Relaxed structures: CrCo4Ga3

Hydrostatic pressure was applied to CrCo4Ga3. The atoms and the lattice relaxed at each pressure.

CrCo4Ga3 (P4/mmm), spin-polarized, relaxed in LDA (our DFT code):
{"group": "P4/mmm", "cell": {"a": 2.815, "c": 11.123}, "sites": [["Co", "2h", 0.5, 0.5, 0.1193], ["Co", "2h", 0.5, 0.5, 0.374], ["Cr", "1a", 0, 0, 0], ["Ga", "1b", 0, 0, 0.5], ["Ga", "2g", 0, 0, 0.2463]]}

CrCo4Ga3 (P4/mmm), at 4 GPa, spin-polarized, relaxed in PBEsol (VASP):
{"group": "P4/mmm", "cell": {"a": 2.824, "c": 11.218}, "sites": [["Co", "2h", 0.5, 0.5, 0.1197], ["Co", "2h", 0.5, 0.5, 0.3742], ["Cr", "1a", 0, 0, 0], ["Ga", "1b", 0, 0, 0.5], ["Ga", "2g", 0, 0, 0.2462]]}

CrCo4Ga3 (P4/mmm), at 4 GPa, spin-polarized, relaxed in LDA (our DFT code):
{"group": "P4/mmm", "cell": {"a": 2.798, "c": 11.074}, "sites": [["Co", "2h", 0.5, 0.5, 0.1196], ["Co", "2h", 0.5, 0.5, 0.3741], ["Cr", "1a", 0, 0, 0], ["Ga", "1b", 0, 0, 0.5], ["Ga", "2g", 0, 0, 0.2466]]}

CrCo4Ga3 (P4/mmm), at 4 GPa, spin-polarized, relaxed in r2SCAN (our DFT code):
{"group": "P4/mmm", "cell": {"a": 2.824, "c": 11.396}, "sites": [["Co", "2h", 0.5, 0.5, 0.1226], ["Co", "2h", 0.5, 0.5, 0.3758], ["Cr", "1a", 0, 0, 0], ["Ga", "1b", 0, 0, 0.5], ["Ga", "2g", 0, 0, 0.2469]]}

CrCo4Ga3 (P4/mmm), at 8 GPa, spin-polarized, relaxed in PBEsol (VASP):
{"group": "P4/mmm", "cell": {"a": 2.808, "c": 11.155}, "sites": [["Co", "2h", 0.5, 0.5, 0.12], ["Co", "2h", 0.5, 0.5, 0.3743], ["Cr", "1a", 0, 0, 0], ["Ga", "1b", 0, 0, 0.5], ["Ga", "2g", 0, 0, 0.2465]]}

CrCo4Ga3 (P4/mmm), at 8 GPa, spin-polarized, relaxed in LDA (our DFT code):
{"group": "P4/mmm", "cell": {"a": 2.783, "c": 11.016}, "sites": [["Co", "2h", 0.5, 0.5, 0.1199], ["Co", "2h", 0.5, 0.5, 0.3742], ["Cr", "1a", 0, 0, 0], ["Ga", "1b", 0, 0, 0.5], ["Ga", "2g", 0, 0, 0.2468]]}

CrCo4Ga3 (P4/mmm), at 12 GPa, spin-polarized, relaxed in PBEsol (VASP):
{"group": "P4/mmm", "cell": {"a": 2.793, "c": 11.098}, "sites": [["Co", "2h", 0.5, 0.5, 0.1202], ["Co", "2h", 0.5, 0.5, 0.3743], ["Cr", "1a", 0, 0, 0], ["Ga", "1b", 0, 0, 0.5], ["Ga", "2g", 0, 0, 0.2467]]}

CrCo4Ga3 (P4/mmm), at 12 GPa, spin-polarized, relaxed in LDA (our DFT code):
{"group": "P4/mmm", "cell": {"a": 2.77, "c": 10.963}, "sites": [["Co", "2h", 0.5, 0.5, 0.1201], ["Co", "2h", 0.5, 0.5, 0.3742], ["Cr", "1a", 0, 0, 0], ["Ga", "1b", 0, 0, 0.5], ["Ga", "2g", 0, 0, 0.247]]}

CrCo4Ga3 (P4/mmm), at 12 GPa, spin-polarized, relaxed in r2SCAN (our DFT code):
{"group": "P4/mmm", "cell": {"a": 2.793, "c": 11.264}, "sites": [["Co", "2h", 0.5, 0.5, 0.1228], ["Co", "2h", 0.5, 0.5, 0.3758], ["Cr", "1a", 0, 0, 0], ["Ga", "1b", 0, 0, 0.5], ["Ga", "2g", 0, 0, 0.2473]]}

CrCo4Ga3 (P4/mmm), at 16 GPa, spin-polarized, relaxed in PBEsol (VASP):
{"group": "P4/mmm", "cell": {"a": 2.779, "c": 11.044}, "sites": [["Co", "2h", 0.5, 0.5, 0.1204], ["Co", "2h", 0.5, 0.5, 0.3744], ["Cr", "1a", 0, 0, 0], ["Ga", "1b", 0, 0, 0.5], ["Ga", "2g", 0, 0, 0.2469]]}

CrCo4Ga3 (P4/mmm), at 16 GPa, spin-polarized, relaxed in LDA (our DFT code):
{"group": "P4/mmm", "cell": {"a": 2.757, "c": 10.914}, "sites": [["Co", "2h", 0.5, 0.5, 0.1204], ["Co", "2h", 0.5, 0.5, 0.3743], ["Cr", "1a", 0, 0, 0], ["Ga", "1b", 0, 0, 0.5], ["Ga", "2g", 0, 0, 0.2471]]}

CrCo4Ga3 (P4/mmm), at 16 GPa, spin-polarized, relaxed in r2SCAN (our DFT code):
{"group": "P4/mmm", "cell": {"a": 2.778, "c": 11.205}, "sites": [["Co", "2h", 0.5, 0.5, 0.1226], ["Co", "2h", 0.5, 0.5, 0.3757], ["Cr", "1a", 0, 0, 0], ["Ga", "1b", 0, 0, 0.5], ["Ga", "2g", 0, 0, 0.2474]]}
